Relaxed structures: HfTaSe4

The amount of Cl in a sheet of HfTaSe4 was varied, by putting it in place of one Se atom (next to 1 Hf and 2 Ta) in cells of 36, 24 and 12 atoms. In each cell the atoms and the in-plane lattice relaxed.

Cl substituting for Se (next to 1 Hf and 2 Ta) in a sheet of HfTaSe4, 4.17% Cl, relaxed in PBE (GPAW):
36
Lattice="-6.305 10.8373 0 -6.305 -10.8373 0 0 0 16.2809" pbc="T T F"
Se -7.363 -5.372 6.41
Se -7.363 8.984 6.41
Se -4.266 -7.213 6.516
Se -4.253 -3.635 6.469
Se -7.337 -1.811 6.473
Se -10.571 -0.012 6.516
Se -4.298 -0.028 6.535
Se -4.298 3.64 6.535
Se -7.337 5.423 6.473
Se -4.253 7.248 6.469
Se -7.288 -9.031 6.646
Cl -7.315 1.806 6.827
Ta -6.353 -6.945 8.116
Hf -9.431 -5.336 8.107
Ta -6.29 -3.613 8.122
Hf -3.126 -1.889 8.107
Hf -9.442 -1.826 8.128
Hf -3.153 1.806 8.132
Hf -9.442 5.438 8.128
Ta -6.29 7.225 8.122
Ta -6.353 10.557 8.116
Ta -6.225 -0.321 8.223
Hf -9.628 1.806 8.185
Ta -6.225 3.934 8.223
Se -5.342 1.806 9.63
Se -5.385 -9.031 9.655
Se -8.345 -7.185 9.74
Se -8.34 0 9.72
Se -2.04 -0.039 9.74
Se -8.34 3.613 9.72
Se -5.245 -5.388 9.801
Se -8.345 -3.6 9.775
Se -8.345 7.213 9.775
Se -5.245 9.001 9.801
Se -5.205 -1.89 9.856
Se -5.205 5.503 9.856

Cl substituting for Se (next to 1 Hf and 2 Ta) in a sheet of HfTaSe4, 6.25% Cl, relaxed in PBE (GPAW):
24
Lattice="-6.2861 7.2189 0 -6.2861 -7.2189 0 0 0 16.2809" pbc="T T F"
Se -7.368 -5.414 6.433
Se -4.218 -3.638 6.499
Se -7.282 -1.842 6.472
Se -10.504 0.029 6.499
Se -4.288 -0.046 6.495
Se -4.288 3.656 6.495
Se -7.282 5.451 6.472
Cl -7.283 1.805 6.794
Ta -6.345 -7.101 8.108
Ta -6.345 -3.727 8.108
Hf -9.364 -1.777 8.11
Hf -3.078 -1.832 8.11
Hf -9.519 1.805 8.149
Hf -3.226 1.805 8.115
Ta -6.182 -0.304 8.224
Ta -6.182 3.913 8.224
Se -5.371 1.805 9.647
Se -8.346 -3.644 9.747
Se -8.318 -0.009 9.748
Se -2.06 0.034 9.747
Se -8.318 3.619 9.748
Se -5.269 -5.414 9.801
Se -5.215 -1.912 9.815
Se -5.215 5.521 9.815

Cl substituting for Se (next to 1 Hf and 2 Ta) in a sheet of HfTaSe4, 12.5% Cl, relaxed in PBE (GPAW):
12
Lattice="0 -7.2644 0 6.2973 3.6322 0 0 0 16.2809" pbc="T T F"
Se 5.179 -1.816 6.413
Se 2.024 -3.661 6.503
Se 2.024 0.029 6.503
Cl 5.332 1.816 6.731
Hf 3.173 1.816 8.093
Ta 0.03 -6.936 8.166
Ta 0.03 -3.96 8.166
Hf 3.051 -1.816 8.152
Se 0.938 -1.816 9.63
Se 4.266 -3.618 9.717
Se 4.266 -0.014 9.717
Se 1.174 -5.448 9.894
